Relaxed structures: Li2RhGa

In Li2RhGa, every Ga atom was replaced by Al or In. Each began in the structure of Li2RhGa, and the atoms and the lattice relaxed within its symmetry.

Li2RhGa (F-43m), relaxed in LDA (GPAW):
{"group": "F-43m", "cell": {"a": 5.864}, "sites": [["Ga", "4c", 0.25, 0.25, 0.25], ["Li", "4b", 0, 0, 0.5], ["Li", "4d", 0.25, 0.25, 0.75], ["Rh", "4a", 0, 0, 0]]}

Li2RhGa (F-43m), relaxed in SCAN (GPAW):
{"group": "F-43m", "cell": {"a": 5.922}, "sites": [["Ga", "4c", 0.25, 0.25, 0.25], ["Li", "4b", 0, 0, 0.5], ["Li", "4d", 0.25, 0.25, 0.75], ["Rh", "4a", 0, 0, 0]]}

Li2RhGa (F-43m), relaxed in vdW-DF-cx (SIESTA):
{"group": "F-43m", "cell": {"a": 5.989}, "sites": [["Ga", "4c", 0.25, 0.25, 0.25], ["Li", "4b", 0, 0, 0.5], ["Li", "4d", 0.25, 0.25, 0.75], ["Rh", "4a", 0, 0, 0]]}

Li2RhAl (F-43m), relaxed in LDA (GPAW):
{"group": "F-43m", "cell": {"a": 5.887}, "sites": [["Al", "4c", 0.25, 0.25, 0.25], ["Li", "4b", 0, 0, 0.5], ["Li", "4d", 0.25, 0.25, 0.75], ["Rh", "4a", 0, 0, 0]]}

Li2RhAl (F-43m), relaxed in SCAN (GPAW):
{"group": "F-43m", "cell": {"a": 5.936}, "sites": [["Al", "4c", 0.25, 0.25, 0.25], ["Li", "4b", 0, 0, 0.5], ["Li", "4d", 0.25, 0.25, 0.75], ["Rh", "4a", 0, 0, 0]]}

Li2RhAl (F-43m), relaxed in vdW-DF-cx (SIESTA):
{"group": "F-43m", "cell": {"a": 6.01}, "sites": [["Al", "4c", 0.25, 0.25, 0.25], ["Li", "4b", 0, 0, 0.5], ["Li", "4d", 0.25, 0.25, 0.75], ["Rh", "4a", 0, 0, 0]]}

Li2RhIn (F-43m), relaxed in LDA (GPAW):
{"group": "F-43m", "cell": {"a": 6.156}, "sites": [["In", "4c", 0.25, 0.25, 0.25], ["Li", "4b", 0, 0, 0.5], ["Li", "4d", 0.25, 0.25, 0.75], ["Rh", "4a", 0, 0, 0]]}

Li2RhIn (F-43m), relaxed in SCAN (GPAW):
{"group": "F-43m", "cell": {"a": 6.238}, "sites": [["In", "4c", 0.25, 0.25, 0.25], ["Li", "4b", 0, 0, 0.5], ["Li", "4d", 0.25, 0.25, 0.75], ["Rh", "4a", 0, 0, 0]]}

Li2RhIn (F-43m), relaxed in vdW-DF-cx (SIESTA):
{"group": "F-43m", "cell": {"a": 6.299}, "sites": [["In", "4c", 0.25, 0.25, 0.25], ["Li", "4b", 0, 0, 0.5], ["Li", "4d", 0.25, 0.25, 0.75], ["Rh", "4a", 0, 0, 0]]}

Li2RhAl (F-43m), held on the lattice of Li2RhGa, relaxed in LDA (GPAW):
{"group": "F-43m", "cell": {"a": 5.865}, "sites": [["Al", "4c", 0.25, 0.25, 0.25], ["Li", "4b", 0, 0, 0.5], ["Li", "4d", 0.25, 0.25, 0.75], ["Rh", "4a", 0, 0, 0]]}

Li2RhAl (F-43m), held on the lattice of Li2RhGa, relaxed in SCAN (GPAW):
{"group": "F-43m", "cell": {"a": 5.922}, "sites": [["Al", "4c", 0.25, 0.25, 0.25], ["Li", "4b", 0, 0, 0.5], ["Li", "4d", 0.25, 0.25, 0.75], ["Rh", "4a", 0, 0, 0]]}

Li2RhAl (F-43m), held on the lattice of Li2RhGa, relaxed in vdW-DF-cx (SIESTA):
{"group": "F-43m", "cell": {"a": 5.989}, "sites": [["Al", "4c", 0.25, 0.25, 0.25], ["Li", "4b", 0, 0, 0.5], ["Li", "4d", 0.25, 0.25, 0.75], ["Rh", "4a", 0, 0, 0]]}
